Ag5PdSn2 (I4/mmm)

This crystal was derived from Pd3Sn (Pm-3m) by replacing 83.3% of the Pd by Ag in an ordered pattern.

The geometry is from r2SCAN (VASP, 450 eV cutoff) under symmetry constraints. Values from PBEsol (VASP) follow a separate relaxation.

Computing times, on virtual CPUs of a shared Intel Xeon server
Method | k-points | One run
r2SCAN (VASP) | 8×8×8 | 4.8 min on 2 CPUs
PBEsol (VASP) | 8×8×8 | 3.2 min on 1 CPU
rSCAN (VASP) | 8×8×8 | 4.9 min on 2 CPUs
One run is the wall time to compute the 8-atom cell from scratch, at fixed geometry with those k-points, plus any analysis of its bands, orbitals and charges, which differs between methods.

r2SCAN: This metal's shear constants change too much with the k-mesh or smearing to give. The thermal expansion is from quasi-harmonic theory to first order, for the perfect crystal. Against 74 measured crystals, r2SCAN's mean coefficient was typically 10% off, and one time in ten 30% or more. PBEsol's was no worse, at 9% and 21%. The phonons were computed in supercells, with k-meshes of their own and a smearing of 0.3 eV. The learned potential's expansion is only a rough guide: typically 10% off PBEsol's, and at times a third or more. A metal's electrons add a small part, which the learned potential leaves out. The heat capacity is that of harmonic phonons and any free electrons at the static lattice, with the work of expansion. Against 65 measured crystals, the heat capacity in r2SCAN or PBEsol was typically 1.5% off, and one time in ten 5% or more.

The crystal is tetragonal (I4/mmm). Its primitive cell in extended XYZ format, in Å:
8
Lattice="4.1221 0 4.1221 0 4.3008 4.1221 -4.1221 -4.3008 0" pbc="T T T"
Ag 0 2.15 2.061
Ag 0 -2.15 2.061
Ag -2.061 0 2.061
Ag -2.061 -2.15 0
Ag 2.061 2.15 4.122
Pd 2.061 0 2.061
Sn 0 0 0
Sn 0 0 4.122

Property | Method and value
Formation energy (eV/atom) | r2SCAN gives −0.041, PBEsol gives −0.104
Volume per atom (Å³) | r2SCAN gives 18.27, PBEsol gives 17.64
Mean linear thermal expansion coefficient at 300 K (10⁻⁶/K) | r2SCAN gives 22.8, PBEsol gives 19.6
Heat capacity at constant pressure at 300 K (J/(K·mol of atoms)) | r2SCAN gives 26.3, PBEsol gives 25.9

It has no band gap in r2SCAN.

At 0 K, r2SCAN finds no imaginary vibration at the zone centre.